Relaxed structures: NbRuIrCo

In NbRuIrCo, every Nb atom was replaced by Ta or W. Each began in the structure of NbRuIrCo, and the atoms and the lattice relaxed within its symmetry.

NbRuIrCo (Pmmm), relaxed in LDA (GPAW):
{"group": "Pmmm", "cell": {"a": 3.73, "b": 3.737, "c": 3.797}, "sites": [["Co", "1g", 0, 0.5, 0.5], ["Ir", "1d", 0.5, 0, 0.5], ["Nb", "1a", 0, 0, 0], ["Ru", "1f", 0.5, 0.5, 0]]}

NbRuIrCo (Pmmm), relaxed in LAK (VASP):
{"group": "Pmmm", "cell": {"a": 3.811, "b": 3.864, "c": 3.911}, "sites": [["Co", "1g", 0, 0.5, 0.5], ["Ir", "1d", 0.5, 0, 0.5], ["Nb", "1a", 0, 0, 0], ["Ru", "1f", 0.5, 0.5, 0]]}

TaRuIrCo (Pmmm), relaxed in LDA (GPAW):
{"group": "Pmmm", "cell": {"a": 3.737, "b": 3.743, "c": 3.797}, "sites": [["Co", "1g", 0, 0.5, 0.5], ["Ir", "1d", 0.5, 0, 0.5], ["Ru", "1f", 0.5, 0.5, 0], ["Ta", "1a", 0, 0, 0]]}

TaRuIrCo (Pmmm), relaxed in LAK (VASP):
{"group": "Pmmm", "cell": {"a": 3.789, "b": 3.867, "c": 3.896}, "sites": [["Co", "1g", 0, 0.5, 0.5], ["Ir", "1d", 0.5, 0, 0.5], ["Ru", "1f", 0.5, 0.5, 0], ["Ta", "1a", 0, 0, 0]]}

WRuIrCo (Pmmm), relaxed in r2SCAN (VASP):
{"group": "Pmmm", "cell": {"a": 3.715, "b": 3.761, "c": 3.84}, "sites": [["Co", "1g", 0, 0.5, 0.5], ["Ir", "1d", 0.5, 0, 0.5], ["Ru", "1f", 0.5, 0.5, 0], ["W", "1a", 0, 0, 0]]}

WRuIrCo (Pmmm), relaxed in LDA (GPAW):
{"group": "Pmmm", "cell": {"a": 3.685, "b": 3.707, "c": 3.783}, "sites": [["Co", "1g", 0, 0.5, 0.5], ["Ir", "1d", 0.5, 0, 0.5], ["Ru", "1f", 0.5, 0.5, 0], ["W", "1a", 0, 0, 0]]}

WRuIrCo (Pmmm), relaxed in LAK (VASP):
{"group": "Pmmm", "cell": {"a": 3.722, "b": 3.804, "c": 3.873}, "sites": [["Co", "1g", 0, 0.5, 0.5], ["Ir", "1d", 0.5, 0, 0.5], ["Ru", "1f", 0.5, 0.5, 0], ["W", "1a", 0, 0, 0]]}

WRuIrCo (Pmmm), held on the lattice of NbRuIrCo, spin-polarized, relaxed in r2SCAN (VASP):
{"group": "Pmmm", "cell": {"a": 3.765, "b": 3.796, "c": 3.857}, "sites": [["Co", "1g", 0, 0.5, 0.5], ["Ir", "1d", 0.5, 0, 0.5], ["Ru", "1f", 0.5, 0.5, 0], ["W", "1a", 0, 0, 0]]}

WRuIrCo (Pmmm), held on the lattice of NbRuIrCo, spin-polarized, relaxed in LDA (GPAW):
{"group": "Pmmm", "cell": {"a": 3.73, "b": 3.737, "c": 3.797}, "sites": [["Co", "1g", 0, 0.5, 0.5], ["Ir", "1d", 0.5, 0, 0.5], ["Ru", "1f", 0.5, 0.5, 0], ["W", "1a", 0, 0, 0]]}

WRuIrCo (Pmmm), held on the lattice of NbRuIrCo, spin-polarized, relaxed in LAK (VASP) (doubtful):
{"group": "Pmmm", "cell": {"a": 3.811, "b": 3.864, "c": 3.911}, "sites": [["Co", "1g", 0, 0.5, 0.5], ["Ir", "1d", 0.5, 0, 0.5], ["Ru", "1f", 0.5, 0.5, 0], ["W", "1a", 0, 0, 0]]}
